Computed properties of BaAu2HfSe4 (I222)

This crystal was derived from BaAg2HfSe4 (I222) by replacing Ag by Au.

We optimised the atoms and lattice with plane-wave PBEsol in VASP, keeping the symmetry. For comparison we relaxed it with the hybrid HSE06 (VASP), the machine-learned potential PET-OMAD-S and r2SCAN (VASP).

Computing times, on virtual CPUs of a shared AMD EPYC server
Method | k-points | One run
PBEsol (VASP) | 5×5×5 | 4.1 min on 1 CPU
r2SCAN (VASP) | 5×5×5 | 3.3 min on 4 CPUs
LMBJ (VASP) | 5×5×5 | 38 min on 1 CPU
M06 (VASP) | 3×3×3 | 5.4 min on 12 CPUs
HSE06 (VASP) | 3×3×3 | 7.9 min on 16 CPUs
PET-OMAD-S | n/a | under 1 s on 1 CPU
One run is the wall time to compute the 8-atom cell from scratch, at fixed geometry with those k-points, plus any analysis of its bands, orbitals and charges, which differs between methods. Semilocal runs correct the energies, forces and stresses of HSE06 (VASP) for a coarse k-mesh, and a single run's time leaves them out.

The HSE06 k-mesh is coarse, which can put its gap about 0.05 eV off.

Property | Method and value
Band gap (eV) | PBEsol gives 0.94, HSE06 gives 1.99, r2SCAN gives 1.49
Formation energy (eV/atom) | PBEsol gives −0.953, HSE06 gives −1.138, PET-OMAD-S gives −0.934, r2SCAN gives −1.158
Volume per atom (Å³) | PBEsol gives 27.38, HSE06 gives 29.51, PET-OMAD-S gives 27.31, r2SCAN gives 29.19
Bulk modulus (GPa) | PBEsol gives 33, PET-OMAD-S gives 33, r2SCAN gives 29
Harmonic-mean electron mass (m_e) | PBEsol gives 0.595, r2SCAN gives 0.573
Harmonic-mean hole mass (m_e) | PBEsol gives 0.48, r2SCAN gives 0.61

In PBEsol the gap is indirect; the valence edge is mainly Au d, Au s and Se p.

At 0 K, PBEsol finds no imaginary vibration at the zone centre, though PET-OMAD-S finds a vibration that is very soft or unstable.

The crystal is orthorhombic (I222). Its primitive cell in extended XYZ format, in Å:
8
Lattice="-3.1587 4.0639 4.2654 3.1587 -4.0639 4.2654 3.1587 4.0639 -4.2654" pbc="T T T"
Se 1.268 2.506 -1.542
Se 1.891 1.558 2.724
Se 1.268 5.622 1.542
Se 1.891 -1.558 5.807
Au 0 0 2.884
Au 0 0 5.647
Ba 3.159 0 0
Hf 0 4.064 0

Ba has 8 Se at 3.38 to 3.50 Å; Hf has 4 Se at 2.53 Å.